Relaxed structures: Mg3Pb3Cu4In4

The Pb and Mg atoms of Mg3Pb3Cu4In4 were arranged in different patterns on the sites that they share. All patterns used one cell of 14 atoms with 6 of these sites, and the atoms and the lattice relaxed.

Mg3Pb3Cu4In4 (C2/m), C2/m order with 100% unlike pairs, relaxed in PBEsol (GPAW):
{"group": "C2/m", "cell": {"a": 6.236, "b": 6.13, "c": 15.358, "beta": 99.87}, "sites": [["Cu", "8j", 0.2058, 0.2427, 0.883], ["In", "8j", 0.1602, 0.2502, 0.5903], ["Mg", "2b", 0, 0.5, 0], ["Mg", "4i", 0.0889, 0, 0.2364], ["Pb", "2a", 0, 0, 0], ["Pb", "4i", 0.0835, 0.5, 0.2295]]}

Mg3Pb3Cu4In4 (C2/m), C2/m order with 75% unlike pairs, unstable to distortion according to a learned potential, relaxed in PBEsol (GPAW):
{"group": "C2/m", "cell": {"a": 6.304, "b": 6.072, "c": 15.185, "beta": 96.06}, "sites": [["Cu", "8j", 0.2181, 0.2529, 0.8809], ["In", "8j", 0.1464, 0.2506, 0.5902], ["Mg", "2b", 0, 0.5, 0], ["Mg", "4i", 0.0607, 0.5, 0.2336], ["Pb", "2a", 0, 0, 0], ["Pb", "4i", 0.0604, 0, 0.2384]]}

Mg3Pb3Cu4In4 (Cm), Cm order with 38% unlike pairs, unstable to distortion according to a learned potential, relaxed in PBEsol (GPAW):
{"group": "Cm", "cell": {"a": 6.452, "b": 6.266, "c": 14.596, "beta": 97.59}, "sites": [["Cu", "4b", 0.2237, 0.2677, 0.8703], ["Cu", "4b", 0.2794, 0.2855, 0.1018], ["In", "4b", 0.1536, 0.2516, 0.6133], ["In", "4b", 0.3512, 0.2506, 0.4289], ["Mg", "2a", 0.4374, 0, 0.7645], ["Mg", "2a", 0.4498, 0.5, 0.764], ["Mg", "2a", 0.4929, 0, 0.9841], ["Pb", "2a", 0.0235, 0, 0.9893], ["Pb", "2a", 0.032, 0.5, 0.2177], ["Pb", "2a", 0.0484, 0, 0.252]]}
